CaSWO6 (P3)

CaSWO6 was modelled from BaTeWO6 (P3) by replacing Te by S, then replacing Ba by Ca.

How was it computed?
The geometry is from PBEsol (our DFT code, 420 eV cutoff) under symmetry constraints. Values from the hybrid HSE06 (our DFT code) and the machine-learned potential SevenNet-0 follow a separate relaxation.

Computing times, on virtual CPUs of a shared AMD EPYC server
Method | k-points | One run
PBEsol (our DFT code) | 6×6×5 | 23 s on 1 CPU
r2SCAN (VASP) | 6×6×5 | not given
rMS-RPBEl (VASP) | 6×6×5 | not given
DD-r2SCANH (VASP) | 3×3×3 | not given
HSE06 (our DFT code) | 3×3×3 | 40 s on 1 CPU
RPA@r2SCAN (VASP) | n/a | not given
SevenNet-0 | n/a | under 1 s on 1 CPU
One run is the wall time to compute the 9-atom cell from scratch, at fixed geometry with those k-points, plus any analysis of its bands, orbitals and charges, which differs between methods. One run of DD-r2SCANH (VASP) leaves out the run for its permittivity. Semilocal runs correct the energies, forces and stresses of HSE06 (our DFT code) for a coarse k-mesh, and a single run's time leaves them out. The RPA's time for a cell covers about twenty starts of its program, on the primitive cell and several k-meshes, which count as one run.

Spin-orbit coupling is left out of the properties listed below, though the crystal holds W. The formation energy's elemental references include the S8 molecule. The HSE06 k-mesh is coarse, which can put its gap about 0.05 eV off.

Where are the atoms?
The crystal is trigonal (P3). Its primitive cell in POSCAR format:
CaSWO6
1.0
5.2527 0 0
-2.6263 4.5489 0
0 0 5.0324
O S Ca W
6 1 1 1
Direct
0.9708 0.5538 0.2257
0.4462 0.417 0.2257
0.583 0.0292 0.2257
0.0782 0.3387 0.683
0.6613 0.7394 0.683
0.2606 0.9218 0.683
0.6667 0.3333 0.3617
0 0 0.9953
0.3333 0.6667 0.5265

What does the calculation predict?
Property | Method and value
Band gap (eV) | PBEsol gives 3.05, HSE06 gives 4.46
Formation energy (eV/atom) | PBEsol gives −2.103, HSE06 gives −2.034
Volume per atom (Å³) | PBEsol gives 13.36, HSE06 gives 13.75, SevenNet-0 gives 14.41
Mean static permittivity | PBEsol gives 14.6
Bulk modulus (GPa) | PBEsol gives 56, HSE06 gives 54, SevenNet-0 gives 46

In PBEsol the gap is nearly direct; the valence edge is mainly O p; the conduction edge is mainly W d and O p. The hybrid DD-r2SCANH in the program VASP disagrees on the band gap, giving 5.75 eV.

What is known of its stability?
At 0 K, PBEsol finds no imaginary vibration at the zone centre, though SevenNet-0 finds a vibration that is very soft or unstable. The RPA's numerical error is about 5 meV per atom in a crystal with a clear gap and 15 in one without, or at times three times that, so it doesn't resolve smaller differences. In RPA@r2SCAN (VASP), at the PBEsol geometry and so with some strain energy, this crystal's formation energy from the elements is −2.145 eV/atom.